Relaxed structures: Pd8Zn2As

Films of Pd8Zn2As with (001) faces were cut to different thicknesses. Each has the bulk's composition, and bare surfaces. Indices refer to the conventional cell of the ordered crystal (Immm). The in-plane lattice was held at the bulk's, and all atoms relaxed.

Pd8Zn2As (Immm), relaxed in PBEsol:
{"group": "Immm", "cell": {"a": 4.379, "b": 5.643, "c": 13.152}, "sites": [["As", "2b", 0, 0.5, 0.5], ["Pd", "4g", 0, 0.2581, 0], ["Pd", "4i", 0, 0, 0.181], ["Pd", "8l", 0, 0.2387, 0.3573], ["Zn", "4j", 0, 0.5, 0.1846]]}

The (001) surface of Pd8Zn2As (Immm), 6.6 Å film, relaxed in r2SCAN:
11
Lattice="5.6829 0 0 0 4.4055 0 0 0 17.8546" pbc="T T F"
Pd 2.841 2.203 6.512
Zn 0 2.203 6.736
Pd 1.354 0 7.027
Pd 4.329 0 7.027
As 2.841 0 8.927
Pd 1.43 2.203 8.927
Pd 4.253 2.203 8.927
Pd 1.354 0 10.828
Pd 4.329 0 10.828
Zn 0 2.203 11.119
Pd 2.841 2.203 11.343

The (001) surface of Pd8Zn2As (Immm), 6.6 Å film, relaxed in PBEsol:
11
Lattice="5.6434 0 0 0 4.379 0 0 0 17.8546" pbc="T T F"
Pd 2.822 2.19 6.552
Zn 0 2.19 6.724
Pd 1.345 0 7.037
Pd 4.299 0 7.037
As 2.822 0 8.927
Pd 1.411 2.19 8.927
Pd 4.232 2.19 8.927
Pd 1.345 0 10.818
Pd 4.299 0 10.818
Zn 0 2.19 11.13
Pd 2.822 2.19 11.302

The (001) surface of Pd8Zn2As (Immm), 13.2 Å film, relaxed in r2SCAN:
22
Lattice="5.6829 0 0 0 4.4055 0 0 0 24.4305" pbc="T T F"
Pd 2.841 2.203 6.537
Zn 0 2.203 6.68
Pd 1.346 0 6.981
Pd 4.337 0 6.981
As 2.841 0 8.854
Pd 1.397 2.203 8.923
Pd 4.286 2.203 8.923
Pd 1.371 0 10.773
Pd 4.312 0 10.773
Zn 0 2.203 11.327
Pd 2.841 2.203 11.346
Pd 0 0 13.085
Zn 2.841 0 13.103
Pd 1.47 2.203 13.657
Pd 4.213 2.203 13.657
Pd 1.444 0 15.508
Pd 4.239 0 15.508
As 0 2.203 15.577
Pd 1.496 2.203 17.449
Pd 4.187 2.203 17.449
Zn 2.841 0 17.751
Pd 0 0 17.894

The (001) surface of Pd8Zn2As (Immm), 13.2 Å film, relaxed in PBEsol:
22
Lattice="5.6434 0 0 0 4.379 0 0 0 24.4305" pbc="T T F"
Pd 2.822 2.19 6.602
Zn 0 2.19 6.703
Pd 1.338 0 7.022
Pd 4.306 0 7.022
As 2.822 0 8.887
Pd 1.383 2.19 8.95
Pd 4.26 2.19 8.95
Pd 1.358 0 10.789
Pd 4.285 0 10.789
Zn 0 2.19 11.343
Pd 2.822 2.19 11.336
Pd 0 0 13.095
Zn 2.822 0 13.087
Pd 1.464 2.19 13.641
Pd 4.18 2.19 13.641
Pd 1.438 0 15.48
Pd 4.205 0 15.48
As 0 2.19 15.544
Pd 1.484 2.19 17.408
Pd 4.159 2.19 17.408
Zn 2.822 0 17.728
Pd 0 0 17.828

The (001) surface of Pd8Zn2As (Immm), 19.7 Å film, relaxed in r2SCAN:
33
Lattice="5.6829 0 0 0 4.4055 0 0 0 31.0064" pbc="T T F"
Pd 2.841 2.203 6.514
Zn 0 2.203 6.652
Pd 1.346 0 6.958
Pd 4.337 0 6.958
As 2.841 0 8.834
Pd 1.396 2.203 8.895
Pd 4.287 2.203 8.895
Pd 1.367 0 10.753
Pd 4.316 0 10.753
Zn 0 2.203 11.303
Pd 2.841 2.203 11.303
Pd 0 0 13.081
Zn 2.841 0 13.063
Pd 1.478 2.203 13.613
Pd 4.205 2.203 13.613
Pd 1.468 0 15.503
Pd 4.215 0 15.503
As 0 2.203 15.503
Pd 1.478 2.203 17.394
Pd 4.205 2.203 17.394
Pd 0 0 17.925
Zn 2.841 0 17.944
Zn 0 2.203 19.703
Pd 2.841 2.203 19.704
Pd 1.367 0 20.254
Pd 4.316 0 20.254
Pd 1.396 2.203 22.111
Pd 4.287 2.203 22.111
As 2.841 0 22.172
Pd 1.346 0 24.048
Pd 4.337 0 24.048
Zn 0 2.203 24.354
Pd 2.841 2.203 24.493

The (001) surface of Pd8Zn2As (Immm), 19.7 Å film, relaxed in PBEsol:
33
Lattice="5.6434 0 0 0 4.379 0 0 0 31.0064" pbc="T T F"
Pd 2.822 2.19 6.606
Zn 0 2.19 6.7
Pd 1.337 0 7.026
Pd 4.306 0 7.026
As 2.822 0 8.893
Pd 1.383 2.19 8.948
Pd 4.261 2.19 8.948
Pd 1.354 0 10.796
Pd 4.289 0 10.796
Zn 0 2.19 11.344
Pd 2.822 2.19 11.323
Pd 0 0 13.118
Zn 2.822 0 13.079
Pd 1.471 2.19 13.627
Pd 4.173 2.19 13.627
Pd 1.458 0 15.503
Pd 4.185 0 15.503
As 0 2.19 15.503
Pd 1.471 2.19 17.38
Pd 4.173 2.19 17.38
Pd 0 0 17.889
Zn 2.822 0 17.928
Zn 0 2.19 19.662
Pd 2.822 2.19 19.684
Pd 1.354 0 20.21
Pd 4.289 0 20.21
As 2.822 0 22.113
Pd 1.383 2.19 22.058
Pd 4.261 2.19 22.058
Pd 1.337 0 23.98
Pd 4.306 0 23.98
Zn 0 2.19 24.306
Pd 2.822 2.19 24.4
